Relaxed structures: HfSnO4

In HfSnO4 at 8 GPa, every Sn atom was replaced by V or Zr. Each began in the structure of HfSnO4, and the atoms and the lattice relaxed at 8 GPa within its symmetry.

HfSnO4 (Pmmn), at 8 GPa, relaxed in LDA+U (SIESTA):
{"group": "Pmmn", "origin": 2, "cell": {"a": 3.492, "b": 3.541, "c": 10.26}, "sites": [["Hf", "2a", 0.25, 0.25, 0.1219], ["O", "2b", 0.25, 0.75, 0.0244], ["O", "2b", 0.25, 0.75, 0.2703], ["O", "2b", 0.25, 0.75, 0.5251], ["O", "2b", 0.25, 0.75, 0.7787], ["Sn", "2a", 0.25, 0.25, 0.6258]]}

HfVO4 (Pmmn), at 8 GPa, spin-polarized, relaxed in LDA+U (SIESTA):
{"group": "Pmmn", "origin": 2, "cell": {"a": 3.401, "b": 3.402, "c": 9.768}, "sites": [["Hf", "2a", 0.25, 0.25, 0.8695], ["O", "2b", 0.25, 0.75, 0.0188], ["O", "2b", 0.25, 0.75, 0.28], ["O", "2b", 0.25, 0.75, 0.5189], ["O", "2b", 0.25, 0.75, 0.7579], ["V", "2a", 0.25, 0.25, 0.3802]]}

HfZrO4 (Pmmn), at 8 GPa, relaxed in LDA+U (SIESTA):
{"group": "Pmmn", "origin": 2, "cell": {"a": 3.517, "b": 3.517, "c": 10.058}, "sites": [["Hf", "2a", 0.25, 0.25, 0.8758], ["O", "2b", 0.25, 0.75, 0.0179], ["O", "2b", 0.25, 0.75, 0.2659], ["O", "2b", 0.25, 0.75, 0.5174], ["O", "2b", 0.25, 0.75, 0.7695], ["Zr", "2a", 0.25, 0.25, 0.3743]]}
